Relaxed structures: Sc5SnTe5

Films of Sc5SnTe5 with (100) faces were cut to different thicknesses. Each has the bulk's composition, and bare surfaces. Indices refer to the conventional cell of the ordered crystal (C2/m). The in-plane lattice was held at the bulk's, and all atoms relaxed.

The (100) surface of Sc5SnTe5 (C2/m), 6.1 Å film, relaxed in r2SCAN:
11
Lattice="5.8835 0 0 0 8.2763 0 0 0 17.0343" pbc="T T F"
Te 2.942 4.202 6.259
Te 2.942 8.217 6.259
Sc 0 0.009 6.655
Sc 0 4.134 6.655
Te 0 2.072 8.517
Sn 0 6.21 8.517
Sc 2.942 6.21 8.517
Sc 0 0.009 10.379
Sc 0 4.134 10.379
Te 2.942 4.202 10.775
Te 2.942 8.217 10.775

The (100) surface of Sc5SnTe5 (C2/m), 6.1 Å film, relaxed in PBEsol:
11
Lattice="5.7983 0 0 0 8.128 0 0 0 17.0343" pbc="T T F"
Te 2.899 4.108 6.29
Te 2.899 8.089 6.29
Sc 0 0.013 6.65
Sc 0 4.056 6.65
Te 0 2.035 8.517
Sn 0 6.099 8.517
Sc 2.899 6.099 8.517
Sc 0 0.013 10.384
Sc 0 4.056 10.384
Te 2.899 4.108 10.744
Te 2.899 8.089 10.744

The (100) surface of Sc5SnTe5 (C2/m), 18.4 Å film, relaxed in r2SCAN:
33
Lattice="5.8835 0 0 0 8.2763 0 0 0 29.2703" pbc="T T F"
Te 2.942 0.009 6.13
Te 2.942 4.155 6.121
Sc 0 0.029 6.63
Sc 0 4.13 6.624
Sc 2.942 6.217 8.161
Sn 0 6.214 8.449
Te 0 2.083 8.492
Sc 0 4.163 10.504
Te 2.942 4.176 10.484
Sc 0 8.268 10.498
Te 2.942 8.26 10.484
Te 0 2.059 12.572
Sc 2.942 2.09 12.598
Te 0 6.237 12.585
Sc 2.942 6.21 12.621
Te 2.942 0.005 14.635
Sc 0 4.143 14.635
Sn 2.942 4.143 14.635
Sc 2.942 2.077 16.65
Te 0 2.05 16.685
Te 0 6.228 16.699
Sc 2.942 6.197 16.673
Sc 0 0.019 18.772
Te 2.942 0.027 18.787
Sc 0 4.124 18.766
Te 2.942 4.111 18.787
Sn 0 2.073 20.822
Te 0 6.204 20.778
Sc 2.942 2.07 21.109
Sc 0 4.157 22.647
Sc 0 8.258 22.64
Te 2.942 0.001 23.141
Te 2.942 4.132 23.149

The (100) surface of Sc5SnTe5 (C2/m), 18.4 Å film, relaxed in PBEsol:
33
Lattice="5.7983 0 0 0 8.128 0 0 0 29.2703" pbc="T T F"
Te 2.899 0.037 6.293
Te 2.899 4.051 6.272
Sc 0 4.054 6.724
Sc 0 0.025 6.755
Sc 2.899 6.101 8.308
Te 0 2.057 8.611
Sn 0 6.086 8.576
Te 2.899 0.013 10.501
Te 2.899 4.068 10.508
Sc 0 4.078 10.644
Sc 0 8.127 10.593
Sc 2.899 2.045 12.605
Sc 2.899 6.102 12.613
Te 0 1.976 12.667
Te 0 6.166 12.671
Te 2.899 0.005 14.635
Sc 0 4.069 14.635
Sn 2.899 4.069 14.635
Te 0 1.973 16.6
Te 0 6.163 16.603
Sc 2.899 2.037 16.658
Sc 2.899 6.093 16.665
Sc 0 4.06 18.627
Sc 0 0.011 18.677
Te 2.899 4.071 18.762
Te 2.899 8.126 18.769
Sn 0 2.053 20.695
Te 0 6.081 20.66
Sc 2.899 2.037 20.962
Sc 0 4.085 22.546
Sc 0 8.113 22.515
Te 2.899 4.087 22.998
Te 2.899 8.102 22.977
